Relaxed structures: Sr2Ir3AgGa4

In Sr2Ir3AgGa4, one Ga atom in 12 (site 3 of 3) was replaced by Al, Si or Hg. All runs used one cell of 30 atoms, in which the atoms and the lattice relaxed.

Sr2Ir3AgGa4 (C222), relaxed in PBEsol:
{"group": "C222", "cell": {"a": 6.073, "b": 6.083, "c": 10.367}, "sites": [["Ag", "2b", 0, 0.5, 0], ["Ga", "2c", 0, 0.5, 0.5], ["Ga", "2d", 0, 0, 0.5], ["Ga", "4k", 0.25, 0.25, 0.1329], ["Ir", "2a", 0, 0, 0], ["Ir", "4k", 0.25, 0.25, 0.3729], ["Sr", "4k", 0.25, 0.25, 0.7467]]}

Sr2Ir3AgGa4 (C222), relaxed in r2SCAN:
{"group": "C222", "cell": {"a": 6.151, "b": 6.165, "c": 10.302}, "sites": [["Ag", "2b", 0, 0.5, 0], ["Ga", "2c", 0, 0.5, 0.5], ["Ga", "2d", 0, 0, 0.5], ["Ga", "4k", 0.25, 0.25, 0.1316], ["Ir", "2a", 0, 0, 0], ["Ir", "4k", 0.25, 0.25, 0.3741], ["Sr", "4k", 0.25, 0.25, 0.7473]]}

Al substituting for Ga (site 3 of 3) in Sr2Ir3AgGa4 (C222), 1 in 12, relaxed in PBEsol:
30
Lattice="4.3197 4.3101 0 -8.6257 4.2964 0 0 0 10.316" pbc="T T T"
Ir -4.311 4.301 0.001
Ga -6.464 4.299 1.365
Ga -2.157 4.303 1.365
Ga 2.162 4.308 1.368
Sr 0.002 2.153 2.595
Sr -4.307 6.455 2.612
Sr 0.006 6.457 2.612
Ir -6.473 4.305 3.85
Ir -2.148 4.297 3.85
Ir 2.162 4.308 3.857
Ga -4.311 4.301 5.148
Ga -2.151 6.456 5.15
Ga 0 0.005 5.163
Ga -2.153 2.15 5.166
Ga 2.157 2.156 5.166
Ga 0.005 4.301 5.163
Ir 0.002 2.153 6.496
Ir -4.305 6.453 6.46
Ir 0.003 6.459 6.46
Sr -6.458 4.291 7.698
Sr -2.163 4.311 7.698
Sr 2.162 4.308 7.698
Ga -4.308 6.458 8.943
Ga 0.006 6.454 8.943
Al 0.002 2.153 8.983
Ir 0.001 0.006 10.314
Ag -2.162 2.15 10.31
Ir 0.004 4.3 10.314
Ag -6.459 6.452 10.31
Ag -2.151 6.456 10.31

Al substituting for Ga (site 3 of 3) in Sr2Ir3AgGa4 (C222), 1 in 12, relaxed in r2SCAN:
30
Lattice="4.3752 4.3654 0 -8.7386 4.3535 0 0 0 10.2522" pbc="T T T"
Ir -4.367 4.357 0.002
Ga -6.549 4.356 1.344
Ga -2.186 4.358 1.344
Ga 2.19 4.363 1.347
Sr 0.002 2.181 2.575
Sr -4.364 6.54 2.589
Sr 0.005 6.54 2.589
Ir -6.558 4.362 3.839
Ir -2.177 4.353 3.839
Ir 2.19 4.363 3.845
Ga 0 0.004 5.132
Ga -2.183 2.178 5.134
Ga 2.187 2.183 5.134
Ga -4.367 4.357 5.116
Ga 0.004 4.357 5.132
Ga -2.18 6.54 5.118
Ir 0.002 2.181 6.445
Ir -4.361 6.537 6.409
Ir 0.002 6.543 6.409
Sr -6.542 4.348 7.657
Sr -2.192 4.367 7.657
Sr 2.19 4.363 7.656
Al 0.002 2.181 8.938
Ga -4.365 6.543 8.902
Ga 0.005 6.537 8.902
Ir 0.001 0.011 10.249
Ag -2.188 2.178 10.244
Ir 0.003 4.351 10.249
Ag -6.546 6.537 10.244
Ag -2.18 6.54 10.248

Si substituting for Ga (site 3 of 3) in Sr2Ir3AgGa4 (C222), 1 in 12, relaxed in PBEsol:
30
Lattice="4.3219 4.2954 0 -8.6385 4.2901 0 0 0 10.2668" pbc="T T T"
Ag -2.157 6.44 0.004
Ga 2.162 4.295 1.338
Ga -6.482 4.295 1.354
Ga -2.155 4.289 1.354
Sr 0.001 2.147 2.583
Sr -4.329 6.445 2.605
Sr 0.014 6.434 2.605
Ir -6.492 4.303 3.837
Ir -2.145 4.28 3.837
Ir 2.162 4.295 3.829
Ga -4.318 4.292 5.121
Ga -2.157 6.44 5.13
Ga -0.007 0.038 5.151
Ga -2.126 2.138 5.162
Ga 2.128 2.155 5.162
Ga 0.009 4.256 5.151
Ir -4.323 6.45 6.42
Ir 0.008 6.429 6.42
Ir 0.001 2.147 6.581
Sr -6.462 4.294 7.67
Sr -2.174 4.29 7.67
Sr 2.162 4.295 7.675
Si 0.001 2.147 8.95
Ga -0.012 6.428 8.902
Ga -4.303 6.451 8.902
Ir 0 0.089 10.198
Ag -2.162 2.148 10.231
Ir 0.002 4.205 10.198
Ag -6.475 6.436 10.231
Ir -4.318 4.292 10.266

Si substituting for Ga (site 3 of 3) in Sr2Ir3AgGa4 (C222), 1 in 12, relaxed in r2SCAN:
30
Lattice="4.3721 4.3432 0 -8.7444 4.3434 0 0 0 10.228" pbc="T T T"
Ir -4.372 4.343 0
Ag -2.186 6.515 0.005
Ga -6.56 4.347 1.341
Ga -2.184 4.34 1.341
Ga 2.186 4.343 1.324
Sr 0 2.172 2.571
Sr -4.385 6.524 2.591
Sr 0.012 6.506 2.591
Ir -2.173 4.333 3.834
Ir 2.186 4.343 3.825
Ir -6.571 4.354 3.834
Ga -0.007 0.039 5.13
Ga -2.153 2.165 5.14
Ga 2.153 2.179 5.14
Ga -4.372 4.343 5.104
Ga 0.007 4.304 5.13
Ga -2.186 6.515 5.112
Ir -4.379 6.53 6.386
Ir 0.006 6.5 6.386
Ir 0 2.172 6.549
Sr -6.541 4.347 7.644
Sr -2.204 4.34 7.644
Sr 2.186 4.343 7.647
Si 0 2.172 8.919
Ga -4.359 6.53 8.879
Ga -0.014 6.499 8.879
Ir -0.002 0.101 10.158
Ag -2.189 2.176 10.194
Ir 0.002 4.242 10.158
Ag -6.556 6.511 10.194

Hg substituting for Ga (site 3 of 3) in Sr2Ir3AgGa4 (C222), 1 in 12, relaxed in PBEsol:
30
Lattice="4.2721 4.3109 0 -8.5501 4.3167 0 0 0 10.5363" pbc="T T T"
Ir -4.276 4.315 0.002
Ag -2.173 2.163 0.089
Ir 0.004 4.433 0.105
Ag -6.379 6.466 0.089
Ir -4.284 8.507 0.105
Ga -6.413 4.3 1.424
Ga -2.14 4.33 1.424
Ga 2.135 4.312 1.463
Sr -4.289 2.172 2.667
Sr -0.001 2.156 2.709
Sr -4.263 6.457 2.667
Ir -6.392 4.287 3.918
Ir -2.16 4.343 3.918
Ir 2.135 4.312 3.942
Ga -2.199 2.178 5.216
Ga -0.018 4.381 5.238
Ga -6.353 6.451 5.216
Ga -4.262 8.559 5.238
Ga -4.276 4.315 5.281
Ga -2.14 6.47 5.276
Ir -0.001 2.156 6.363
Ir -4.284 2.18 6.634
Ir -4.268 6.449 6.634
Sr 2.135 4.312 7.825
Sr -6.424 4.31 7.857
Sr -2.128 4.32 7.857
Hg -0.001 2.156 9.012
Ga -4.262 2.177 9.135
Ga -4.29 6.452 9.135
Ag -2.14 6.47 10.533

Hg substituting for Ga (site 3 of 3) in Sr2Ir3AgGa4 (C222), 1 in 12, relaxed in r2SCAN:
30
Lattice="4.326 4.3759 0 -8.6538 4.3777 0 0 0 10.4728" pbc="T T T"
Ag -2.212 2.199 0.094
Ir 0.005 4.523 0.11
Ag -6.442 6.556 0.094
Ir -4.334 8.607 0.11
Ga -6.494 4.36 1.405
Ga -2.161 4.394 1.405
Ga 2.163 4.376 1.441
Sr -4.344 2.207 2.649
Sr -4.311 6.547 2.649
Sr 0 2.188 2.683
Ir -6.471 4.351 3.909
Ir -2.183 4.403 3.909
Ir 2.163 4.376 3.928
Ga -2.222 2.206 5.185
Ga -4.327 4.377 5.249
Ga -0.014 4.444 5.208
Ga -6.432 6.548 5.185
Ga -2.164 6.565 5.241
Ga -4.315 8.686 5.208
Ir 0 2.188 6.303
Ir -4.335 2.211 6.576
Ir -4.319 6.543 6.576
Sr -6.508 4.372 7.814
Sr -2.147 4.382 7.814
Sr 2.163 4.376 7.794
Hg 0 2.188 8.979
Ga -4.318 2.217 9.082
Ga -4.336 6.538 9.082
Ir -4.327 4.377 10.47
Ag -2.164 6.565 10.468
